Relaxed structures: FeAlF5

In FeAlF5, every Fe atom was replaced by Cr, Mn, Co or Ni. Each began in the structure of FeAlF5, and the atoms and the lattice relaxed within its symmetry.

FeAlF5 (Immm), spin-polarized, relaxed in PBEsol (Quantum ESPRESSO) (doubtful):
{"group": "Immm", "cell": {"a": 3.563, "b": 6.184, "c": 7.436}, "sites": [["Al", "2c", 0, 0, 0.5], ["F", "2d", 0, 0.5, 0], ["F", "4h", 0, 0.2944, 0.5], ["F", "4i", 0, 0, 0.2581], ["Fe", "2a", 0, 0, 0]]}

CrAlF5 (Immm), spin-polarized, unstable to distortion according to a learned potential, relaxed in PBEsol (Quantum ESPRESSO):
{"group": "Immm", "cell": {"a": 3.609, "b": 6.194, "c": 7.443}, "sites": [["Al", "2c", 0, 0, 0.5], ["Cr", "2a", 0, 0, 0], ["F", "2d", 0, 0.5, 0], ["F", "4h", 0, 0.2932, 0.5], ["F", "4i", 0, 0, 0.2592]]}

MnAlF5 (Immm), spin-polarized, relaxed in PBEsol (Quantum ESPRESSO):
{"group": "Immm", "cell": {"a": 3.595, "b": 6.266, "c": 7.55}, "sites": [["Al", "2c", 0, 0, 0.5], ["F", "2d", 0, 0.5, 0], ["F", "4h", 0, 0.2913, 0.5], ["F", "4i", 0, 0, 0.2635], ["Mn", "2a", 0, 0, 0]]}

CoAlF5 (Immm), spin-polarized, relaxed in PBEsol (Quantum ESPRESSO):
{"group": "Immm", "cell": {"a": 3.531, "b": 6.141, "c": 7.406}, "sites": [["Al", "2c", 0, 0, 0.5], ["Co", "2a", 0, 0, 0], ["F", "2d", 0, 0.5, 0], ["F", "4h", 0, 0.2977, 0.5], ["F", "4i", 0, 0, 0.258]]}

NiAlF5 (Immm), spin-polarized, relaxed in PBEsol (Quantum ESPRESSO) (doubtful):
{"group": "Immm", "cell": {"a": 3.494, "b": 6.128, "c": 7.371}, "sites": [["Al", "2c", 0, 0, 0.5], ["F", "2d", 0, 0.5, 0], ["F", "4h", 0, 0.3004, 0.5], ["F", "4i", 0, 0, 0.2578], ["Ni", "2a", 0, 0, 0]]}
